Relaxed structures: TiSOCl6

Hydrostatic pressure was applied to TiSOCl6. The atoms and the lattice relaxed at each pressure.

TiSOCl6 (P-1), relaxed in r2SCAN+D3(BJ) (VASP):
{"group": "P-1", "cell": {"a": 6.15, "b": 7.644, "c": 10.709, "alpha": 107.49, "beta": 91.69, "gamma": 112.47}, "sites": [["Cl", "2i", 0.0402, 0.7251, 0.6551], ["Cl", "2i", 0.0472, 0.8129, 0.3283], ["Cl", "2i", 0.1774, 0.6763, 0.9427], ["Cl", "2i", 0.2084, 0.1174, 0.9351], ["Cl", "2i", 0.4037, 0.5202, 0.1967], ["Cl", "2i", 0.4525, 0.2268, 0.4901], ["O", "2i", 0.3033, 0.1047, 0.2117], ["S", "2i", 0.3607, 0.0144, 0.303], ["Ti", "2i", 0.0734, 0.2368, 0.1459]]}

TiSOCl6 (P-1), relaxed in rev-vdW-DF2 (VASP):
{"group": "P-1", "cell": {"a": 6.133, "b": 7.602, "c": 10.746, "alpha": 107.36, "beta": 91.78, "gamma": 112.38}, "sites": [["Cl", "2i", 0.0419, 0.727, 0.6556], ["Cl", "2i", 0.0431, 0.8115, 0.3304], ["Cl", "2i", 0.1806, 0.674, 0.9422], ["Cl", "2i", 0.2077, 0.1189, 0.9352], ["Cl", "2i", 0.4042, 0.5223, 0.1964], ["Cl", "2i", 0.4548, 0.2324, 0.4931], ["O", "2i", 0.3075, 0.1046, 0.2109], ["S", "2i", 0.3637, 0.0143, 0.3043], ["Ti", "2i", 0.0713, 0.2378, 0.1457]]}

TiSOCl6 (P-1), at 1 GPa, relaxed in r2SCAN+D3(BJ) (VASP):
{"group": "P-1", "cell": {"a": 5.965, "b": 7.398, "c": 10.569, "alpha": 107.51, "beta": 91.72, "gamma": 111.5}, "sites": [["Cl", "2i", 0.0399, 0.716, 0.6506], ["Cl", "2i", 0.0427, 0.8125, 0.3328], ["Cl", "2i", 0.1845, 0.6692, 0.9419], ["Cl", "2i", 0.2116, 0.1189, 0.9326], ["Cl", "2i", 0.4102, 0.5285, 0.1972], ["Cl", "2i", 0.4544, 0.2326, 0.494], ["O", "2i", 0.3106, 0.103, 0.2112], ["S", "2i", 0.3659, 0.0114, 0.3064], ["Ti", "2i", 0.0742, 0.2401, 0.147]]}

TiSOCl6 (P-1), at 1 GPa, relaxed in rev-vdW-DF2 (VASP):
{"group": "P-1", "cell": {"a": 5.947, "b": 7.352, "c": 10.6, "alpha": 107.35, "beta": 91.83, "gamma": 111.35}, "sites": [["Cl", "2i", 0.0384, 0.8108, 0.3346], ["Cl", "2i", 0.0418, 0.7186, 0.6508], ["Cl", "2i", 0.1873, 0.6667, 0.9413], ["Cl", "2i", 0.211, 0.1208, 0.9327], ["Cl", "2i", 0.4105, 0.5303, 0.1974], ["Cl", "2i", 0.4564, 0.2374, 0.4968], ["O", "2i", 0.3146, 0.1021, 0.2102], ["S", "2i", 0.3688, 0.0104, 0.3074], ["Ti", "2i", 0.0719, 0.2405, 0.1471]]}

TiSOCl6 (P-1), at 2 GPa, relaxed in r2SCAN+D3(BJ) (VASP):
{"group": "P-1", "cell": {"a": 5.844, "b": 7.254, "c": 10.47, "alpha": 107.52, "beta": 91.76, "gamma": 110.9}, "sites": [["Cl", "2i", 0.0396, 0.7109, 0.6478], ["Cl", "2i", 0.0405, 0.8122, 0.3347], ["Cl", "2i", 0.1883, 0.6654, 0.9421], ["Cl", "2i", 0.2141, 0.1198, 0.9308], ["Cl", "2i", 0.4149, 0.5331, 0.1978], ["Cl", "2i", 0.4555, 0.2362, 0.4962], ["O", "2i", 0.3162, 0.1018, 0.2103], ["S", "2i", 0.3703, 0.0097, 0.3082], ["Ti", "2i", 0.075, 0.2415, 0.1476]]}

TiSOCl6 (P-1), at 2 GPa, relaxed in rev-vdW-DF2 (VASP):
{"group": "P-1", "cell": {"a": 5.826, "b": 7.18, "c": 10.517, "alpha": 107.18, "beta": 92.05, "gamma": 110.67}, "sites": [["Cl", "2i", 0.0352, 0.8098, 0.3374], ["Cl", "2i", 0.0436, 0.7154, 0.6487], ["Cl", "2i", 0.1917, 0.6621, 0.9413], ["Cl", "2i", 0.2135, 0.1235, 0.9316], ["Cl", "2i", 0.4143, 0.5348, 0.1995], ["Cl", "2i", 0.4573, 0.2411, 0.4982], ["O", "2i", 0.3186, 0.0988, 0.209], ["S", "2i", 0.3722, 0.007, 0.3093], ["Ti", "2i", 0.0716, 0.241, 0.1478]]}

TiSOCl6 (P-1), at 3 GPa, relaxed in r2SCAN+D3(BJ) (VASP):
{"group": "P-1", "cell": {"a": 5.752, "b": 7.127, "c": 10.408, "alpha": 107.42, "beta": 91.92, "gamma": 110.37}, "sites": [["Cl", "2i", 0.0384, 0.8121, 0.3369], ["Cl", "2i", 0.0413, 0.7086, 0.6466], ["Cl", "2i", 0.1914, 0.6619, 0.9422], ["Cl", "2i", 0.2159, 0.1215, 0.93], ["Cl", "2i", 0.4176, 0.5364, 0.1994], ["Cl", "2i", 0.456, 0.2397, 0.4972], ["O", "2i", 0.3197, 0.0994, 0.2094], ["S", "2i", 0.3732, 0.0078, 0.3098], ["Ti", "2i", 0.0748, 0.2419, 0.148]]}

TiSOCl6 (P-1), at 3 GPa, relaxed in rev-vdW-DF2 (VASP):
{"group": "P-1", "cell": {"a": 5.732, "b": 7.048, "c": 10.455, "alpha": 107.02, "beta": 92.26, "gamma": 110.08}, "sites": [["Cl", "2i", 0.0328, 0.8094, 0.3397], ["Cl", "2i", 0.0458, 0.7134, 0.6474], ["Cl", "2i", 0.1949, 0.6584, 0.9415], ["Cl", "2i", 0.2156, 0.1257, 0.9309], ["Cl", "2i", 0.4168, 0.5375, 0.2014], ["Cl", "2i", 0.4575, 0.2442, 0.4989], ["O", "2i", 0.3216, 0.0955, 0.2079], ["S", "2i", 0.3749, 0.0043, 0.3108], ["Ti", "2i", 0.0708, 0.2408, 0.1483]]}
